Relaxed structures: Ag2Bi2O2SSe

In Ag2Bi2O2SSe, every Ag atom was replaced by Li, Na, K or Au. Each began in the structure of Ag2Bi2O2SSe, and the atoms and the lattice relaxed within its symmetry.

Ag2Bi2O2SSe (P4mm), relaxed in BEEF-vdW (VASP):
{"group": "P4mm", "cell": {"a": 4.034, "c": 9.535}, "sites": [["Ag", "2c", 0, 0.5, 0.0002], ["Bi", "1a", 0, 0, 0.3559], ["Bi", "1b", 0.5, 0.5, 0.619], ["O", "2c", 0, 0.5, 0.486], ["S", "1b", 0.5, 0.5, 0.1922], ["Se", "1a", 0, 0, 0.7902]]}

Li2Bi2O2SSe (P4mm), relaxed in r2SCAN+D3(BJ) (our DFT code):
{"group": "P4mm", "cell": {"a": 3.919, "c": 8.725}, "sites": [["Bi", "1a", 0, 0, 0.3461], ["Bi", "1b", 0.5, 0.5, 0.6304], ["Li", "2c", 0, 0.5, 0.0009], ["O", "2c", 0, 0.5, 0.4862], ["S", "1b", 0.5, 0.5, 0.1601], ["Se", "1a", 0, 0, 0.8191]]}

Li2Bi2O2SSe (P4mm), relaxed in rVV10 (our DFT code):
{"group": "P4mm", "cell": {"a": 3.987, "c": 8.903}, "sites": [["Bi", "1a", 0, 0, 0.3463], ["Bi", "1b", 0.5, 0.5, 0.6308], ["Li", "2c", 0, 0.5, 0.0018], ["O", "2c", 0, 0.5, 0.486], ["S", "1b", 0.5, 0.5, 0.1571], ["Se", "1a", 0, 0, 0.82]]}

Li2Bi2O2SSe (P4mm), relaxed in BEEF-vdW (VASP):
{"group": "P4mm", "cell": {"a": 3.985, "c": 8.919}, "sites": [["Bi", "1a", 0, 0, 0.3473], ["Bi", "1b", 0.5, 0.5, 0.6307], ["Li", "2c", 0, 0.5, 0.0017], ["O", "2c", 0, 0.5, 0.4861], ["S", "1b", 0.5, 0.5, 0.1555], ["Se", "1a", 0, 0, 0.8207]]}

Na2Bi2O2SSe (P4mm), relaxed in r2SCAN+D3(BJ) (our DFT code):
{"group": "P4mm", "cell": {"a": 4.017, "c": 9.314}, "sites": [["Bi", "1a", 0, 0, 0.3591], ["Bi", "1b", 0.5, 0.5, 0.6168], ["Na", "2c", 0, 0.5, 0.9999], ["O", "2c", 0, 0.5, 0.4866], ["S", "1b", 0.5, 0.5, 0.1903], ["Se", "1a", 0, 0, 0.7907]]}

Na2Bi2O2SSe (P4mm), relaxed in rVV10 (our DFT code):
{"group": "P4mm", "cell": {"a": 4.091, "c": 9.48}, "sites": [["Bi", "1a", 0, 0, 0.3588], ["Bi", "1b", 0.5, 0.5, 0.6172], ["Na", "2c", 0, 0.5, 0.0005], ["O", "2c", 0, 0.5, 0.4864], ["S", "1b", 0.5, 0.5, 0.188], ["Se", "1a", 0, 0, 0.792]]}

Na2Bi2O2SSe (P4mm), relaxed in BEEF-vdW (VASP):
{"group": "P4mm", "cell": {"a": 4.103, "c": 9.535}, "sites": [["Bi", "1a", 0, 0, 0.3607], ["Bi", "1b", 0.5, 0.5, 0.6161], ["Na", "2c", 0, 0.5, 0.0002], ["O", "2c", 0, 0.5, 0.4867], ["S", "1b", 0.5, 0.5, 0.1878], ["Se", "1a", 0, 0, 0.7914]]}

K2Bi2O2SSe (P4mm), unstable to distortion according to a learned potential, relaxed in rVV10 (our DFT code):
{"group": "P4mm", "cell": {"a": 4.207, "c": 10.003}, "sites": [["Bi", "1a", 0, 0, 0.3712], ["Bi", "1b", 0.5, 0.5, 0.6053], ["K", "2c", 0, 0.5, 0.9998], ["O", "2c", 0, 0.5, 0.4868], ["S", "1b", 0.5, 0.5, 0.2124], ["Se", "1a", 0, 0, 0.7677]]}

K2Bi2O2SSe (P4mm), unstable to distortion according to a learned potential, relaxed in BEEF-vdW (VASP):
{"group": "P4mm", "cell": {"a": 4.24, "c": 10.069}, "sites": [["Bi", "1a", 0, 0, 0.3742], ["Bi", "1b", 0.5, 0.5, 0.6032], ["K", "2c", 0, 0.5, 0.9997], ["O", "2c", 0, 0.5, 0.487], ["S", "1b", 0.5, 0.5, 0.2123], ["Se", "1a", 0, 0, 0.7666]]}

Au2Bi2O2SSe (P4mm), unstable to distortion according to a learned potential, relaxed in r2SCAN+D3(BJ) (our DFT code):
{"group": "P4mm", "cell": {"a": 3.915, "c": 9.453}, "sites": [["Au", "2c", 0, 0.5, 0.9992], ["Bi", "1a", 0, 0, 0.3537], ["Bi", "1b", 0.5, 0.5, 0.6198], ["O", "2c", 0, 0.5, 0.4864], ["S", "1b", 0.5, 0.5, 0.2001], ["Se", "1a", 0, 0, 0.7851]]}

Au2Bi2O2SSe (P4mm), unstable to distortion according to a learned potential, relaxed in rVV10 (our DFT code):
{"group": "P4mm", "cell": {"a": 3.992, "c": 9.719}, "sites": [["Au", "2c", 0, 0.5, 0.9991], ["Bi", "1a", 0, 0, 0.3543], ["Bi", "1b", 0.5, 0.5, 0.6181], ["O", "2c", 0, 0.5, 0.4862], ["S", "1b", 0.5, 0.5, 0.2029], ["Se", "1a", 0, 0, 0.7838]]}

Au2Bi2O2SSe (P4mm), unstable to distortion according to a learned potential, relaxed in BEEF-vdW (VASP):
{"group": "P4mm", "cell": {"a": 4.003, "c": 9.693}, "sites": [["Au", "2c", 0, 0.5, 0.9996], ["Bi", "1a", 0, 0, 0.3551], ["Bi", "1b", 0.5, 0.5, 0.6179], ["O", "2c", 0, 0.5, 0.4861], ["S", "1b", 0.5, 0.5, 0.2005], ["Se", "1a", 0, 0, 0.785]]}

Au2Bi2O2SSe (P4mm), held on the lattice of Ag2Bi2O2SSe, relaxed in r2SCAN+D3(BJ) (our DFT code):
{"group": "P4mm", "cell": {"a": 3.948, "c": 9.292}, "sites": [["Au", "2c", 0, 0.5, 0.9995], ["Bi", "1a", 0, 0, 0.3533], ["Bi", "1b", 0.5, 0.5, 0.6204], ["O", "2c", 0, 0.5, 0.4863], ["S", "1b", 0.5, 0.5, 0.2], ["Se", "1a", 0, 0, 0.7845]]}

Au2Bi2O2SSe (P4mm), held on the lattice of Ag2Bi2O2SSe, relaxed in rVV10 (our DFT code):
{"group": "P4mm", "cell": {"a": 4.022, "c": 9.52}, "sites": [["Au", "2c", 0, 0.5, 0.9995], ["Bi", "1a", 0, 0, 0.3535], ["Bi", "1b", 0.5, 0.5, 0.619], ["O", "2c", 0, 0.5, 0.4861], ["S", "1b", 0.5, 0.5, 0.2031], ["Se", "1a", 0, 0, 0.783]]}

Au2Bi2O2SSe (P4mm), held on the lattice of Ag2Bi2O2SSe, relaxed in BEEF-vdW (VASP):
{"group": "P4mm", "cell": {"a": 4.034, "c": 9.532}, "sites": [["Au", "2c", 0, 0.5, 0], ["Bi", "1a", 0, 0, 0.3545], ["Bi", "1b", 0.5, 0.5, 0.6185], ["O", "2c", 0, 0.5, 0.4859], ["S", "1b", 0.5, 0.5, 0.2004], ["Se", "1a", 0, 0, 0.7845]]}
